Relaxed structures: InAlBN3

One point defect at a time was put into InAlBN3: B vacancy (next to 3 N); N vacancy (site 5 of 6); Al-on-In antisite (site 2 of 2). The perfect cell has 36 atoms. Its lattice was held, and the atoms relaxed.

InAlBN3 (Cm), relaxed in PBEsol (VASP):
{"group": "Cm", "cell": {"a": 12.559, "b": 2.918, "c": 7.832, "beta": 111.05}, "sites": [["Al", "2a", 0.2416, 0.5, 0.9449], ["Al", "2a", 0.2689, 0.5, 0.5415], ["B", "2a", 0.0984, 0, 0.2628], ["B", "2a", 0.3393, 0, 0.2834], ["In", "2a", 0.0452, 0, 0.5832], ["In", "2a", 0.4601, 0, 0.9094], ["N", "2a", 0.0631, 0.5, 0.1867], ["N", "2a", 0.088, 0.5, 0.7867], ["N", "2a", 0.1737, 0, 0.457], ["N", "2a", 0.2823, 0, 0.0972], ["N", "2a", 0.3321, 0.5, 0.7929], ["N", "2a", 0.3674, 0.5, 0.3942]]}

A neutral B vacancy (next to 3 N) in InAlBN3 (Cm), 36-atom cell, spin-polarized, relaxed in PBEsol (VASP):
35
Lattice="-6.2712 -4.3776 0.3253 6.2712 -4.3776 -0.3253 -2.4302 0 7.445" pbc="T T T"
Al 3.066 -5.837 0.267
Al 3.066 -2.918 0.267
Al -3.158 -4.378 0.544
In 0.188 -7.296 0.573
In 0.288 -4.378 0.626
In 0.188 -1.459 0.573
N 1.555 -5.874 1.465
N 1.555 -2.881 1.465
N -1.62 -4.378 1.646
N -1.645 -7.351 1.666
N -4.731 -4.378 1.681
N -1.645 -1.404 1.666
In 4.581 -4.378 2.998
In -1.58 -5.854 3.149
In -1.58 -2.901 3.149
Al 1.787 -5.824 3.336
Al 1.787 -2.931 3.336
Al -4.573 -4.378 3.542
N 2.722 -4.378 3.861
N -3.529 -5.787 4.105
N -3.529 -2.968 4.105
N 0.173 -5.834 4.449
N 0.173 -2.922 4.449
N -6.104 -4.378 4.77
B 0.273 -4.378 5.249
B 0.24 -7.28 5.252
B 0.24 -1.476 5.252
B -2.979 -5.68 5.483
B -2.979 -3.076 5.483
N -2.36 -6.858 6.003
N -2.36 -1.897 6.003
N -2.811 -4.378 6.098
N 0.458 -4.378 6.618
N -5.683 -5.849 6.913
N -5.683 -2.906 6.913

A neutral N vacancy (site 5 of 6) in InAlBN3 (Cm), 36-atom cell, spin-polarized, relaxed in PBEsol (VASP):
35
Lattice="-6.2712 -4.3776 0.3253 6.2712 -4.3776 -0.3253 -2.4302 0 7.445" pbc="T T T"
Al 3.09 -5.835 0.266
Al 3.09 -2.92 0.266
Al -3.166 -4.378 0.578
In 0.283 -4.378 0.605
In 0.225 -7.31 0.662
In 0.225 -1.446 0.662
N 1.571 -5.843 1.442
N 1.571 -2.912 1.442
N -1.609 -4.378 1.641
N -1.648 -7.349 1.683
N -4.686 -4.378 1.731
N -1.648 -1.406 1.683
In 4.56 -4.378 2.972
In -1.543 -5.851 3.12
In -1.543 -2.904 3.12
Al 1.751 -5.752 3.287
Al 1.751 -3.003 3.287
Al -4.482 -4.378 3.562
N -3.502 -5.887 4.112
N -3.502 -2.869 4.112
N 0.196 -5.846 4.454
N 0.196 -2.909 4.454
N -5.995 -4.378 4.77
B 3.435 -4.378 5.17
B 0.29 -4.378 5.251
B -3.019 -5.836 5.494
B -3.019 -2.919 5.494
B -5.955 -5.807 5.567
B -5.955 -2.948 5.567
N -2.764 -7.323 6.025
N -2.765 -4.378 6.037
N -2.764 -1.432 6.025
N 0.495 -4.378 6.61
N -5.722 -5.84 6.925
N -5.722 -2.915 6.925

A neutral Al-on-In antisite (site 2 of 2) in InAlBN3 (Cm), 36-atom cell, relaxed in PBEsol (VASP):
36
Lattice="-6.2712 -4.3776 0.3253 6.2712 -4.3776 -0.3253 -2.4302 0 7.445" pbc="T T T"
Al 3.12 -5.843 0.26
Al 3.12 -2.912 0.26
Al -3.184 -4.378 0.543
In 0.232 -7.299 0.682
In 0.286 -4.378 0.657
In 0.232 -1.456 0.682
N 1.596 -5.85 1.434
N 1.596 -2.905 1.434
N -1.638 -4.378 1.644
N -4.68 -4.378 1.739
N -1.647 -7.393 1.781
N -1.647 -1.362 1.781
Al 4.671 -4.378 2.698
In -1.581 -5.839 3.158
In -1.581 -2.916 3.158
Al 1.849 -5.811 3.261
Al 1.849 -2.944 3.261
Al -4.548 -4.378 3.584
N 2.992 -4.378 3.73
N -3.522 -5.819 4.169
N -3.522 -2.936 4.169
N 0.22 -5.803 4.421
N 0.22 -2.952 4.421
N -6.237 -4.378 4.644
B 0.246 -7.269 5.2
B 0.297 -4.378 5.246
B 3.325 -4.378 5.189
B 0.246 -1.487 5.2
B -3.036 -5.827 5.558
B -3.036 -2.928 5.558
N -2.775 -7.299 6.101
N -2.767 -4.378 6.108
N -2.775 -1.457 6.101
N 0.559 -4.378 6.601
N -5.721 -5.841 6.873
N -5.721 -2.915 6.873
